Relaxed structures: Zn2HfSnO6

The amount of Ag in Zn2HfSnO6 was varied, by putting it in place of one Zn atom (site 1 of 2) in cells of 40 and 20 atoms. In each cell the atoms and the lattice relaxed.

Ag substituting for Zn (site 1 of 2) in Zn2HfSnO6 (R3), 12.5% Ag, spin-polarized, relaxed in PBE (VASP):
{"group": "R3", "cell": {"a": 10.72, "c": 14.428}, "sites": [["Ag", "3a", 0, 0, 0.7153], ["Hf", "3a", 0, 0, 0.997], ["Hf", "9b", 0.0019, 0.4998, 0.9988], ["O", "9b", 0.0164, 0.8439, 0.4254], ["O", "9b", 0.0175, 0.3443, 0.4265], ["O", "9b", 0.0175, 0.6729, 0.9281], ["O", "9b", 0.0181, 0.1752, 0.9264], ["O", "9b", 0.1456, 0.6814, 0.4331], ["O", "9b", 0.1556, 0.1466, 0.0945], ["O", "9b", 0.1583, 0.4852, 0.9261], ["O", "9b", 0.1621, 0.0084, 0.5896], ["Sn", "3a", 0, 0, 0.499], ["Sn", "9b", 0.168, 0.3362, 0.8361], ["Zn", "3a", 0, 0, 0.2143], ["Zn", "9b", 0.0016, 0.5015, 0.7285], ["Zn", "9b", 0.1659, 0.8288, 0.5488]]}

Ag substituting for Zn (site 1 of 2) in Zn2HfSnO6 (R3), 25% Ag, spin-polarized, relaxed in PBE (VASP):
20
Lattice="0 4.6609 -2.691 0 0 -5.382 -9.6528 1.5536 -2.691" pbc="T T T"
Sn -7.227 4.661 -8.073
Zn -3.087 4.661 -8.073
O -6.196 3.192 -7.019
O -3.79 1.638 -6.397
O -8.53 4.76 -6.38
O -8.53 1.417 -6.314
O -3.79 4.721 -6.147
Zn -7.909 3.107 -5.382
Hf -4.781 3.107 -5.382
Ag -0.726 3.107 -5.382
O -6.196 1.647 -4.637
O -6.196 4.483 -4.489
O -1.403 1.229 -4.402
O -3.79 2.963 -3.602
O -8.53 3.145 -3.452
Hf -9.648 1.554 -2.691
Zn -5.79 1.554 -2.691
Sn -2.512 1.554 -2.691
O -1.403 3.197 -2.116
O -1.403 0.234 -1.555
